Relaxed structures: MnFe2Ni9

Biaxial strain was applied to MnFe2Ni9 in the (001) plane. Positive strain is tensile. The atoms and the rest of the lattice relaxed, so that the only stress is the imposed one.

MnFe2Ni9 (Cmmm), -0.8% biaxial strain in the (001) plane, spin-polarized, relaxed in PBEsol (VASP):
{"group": "Cmmm", "cell": {"a": 4.908, "b": 14.718, "c": 3.527}, "sites": [["Fe", "4i", 0, 0.3339, 0], ["Mn", "2a", 0, 0, 0], ["Ni", "2b", 0, 0.5, 0], ["Ni", "4f", 0.25, 0.25, 0.5], ["Ni", "4i", 0, 0.1682, 0], ["Ni", "8q", 0.2479, 0.4156, 0.5]]}

MnFe2Ni9 (Cmmm), +0.8% biaxial strain in the (001) plane, spin-polarized, relaxed in PBEsol (VASP):
{"group": "Cmmm", "cell": {"a": 4.987, "b": 14.955, "c": 3.463}, "sites": [["Fe", "4i", 0, 0.3338, 0], ["Mn", "2a", 0, 0, 0], ["Ni", "2b", 0, 0.5, 0], ["Ni", "4f", 0.25, 0.25, 0.5], ["Ni", "4i", 0, 0.1681, 0], ["Ni", "8q", 0.2474, 0.4154, 0.5]]}

MnFe2Ni9 (Cmmm), +1.6% biaxial strain in the (001) plane, spin-polarized, relaxed in PBEsol (VASP):
{"group": "Cmmm", "cell": {"a": 5.027, "b": 15.074, "c": 3.431}, "sites": [["Fe", "4i", 0, 0.3337, 0], ["Mn", "2a", 0, 0, 0], ["Ni", "2b", 0, 0.5, 0], ["Ni", "4f", 0.25, 0.25, 0.5], ["Ni", "4i", 0, 0.1681, 0], ["Ni", "8q", 0.2471, 0.4153, 0.5]]}

MnFe2Ni9 (Cmmm), +1.6% biaxial strain in the (001) plane, other dimensions held, spin-polarized, relaxed in PBEsol (VASP):
{"group": "Cmmm", "cell": {"a": 5.027, "b": 15.074, "c": 3.495}, "sites": [["Fe", "4i", 0, 0.3338, 0], ["Mn", "2a", 0, 0, 0], ["Ni", "2b", 0, 0.5, 0], ["Ni", "4f", 0.25, 0.25, 0.5], ["Ni", "4i", 0, 0.1682, 0], ["Ni", "8q", 0.2471, 0.4153, 0.5]]}
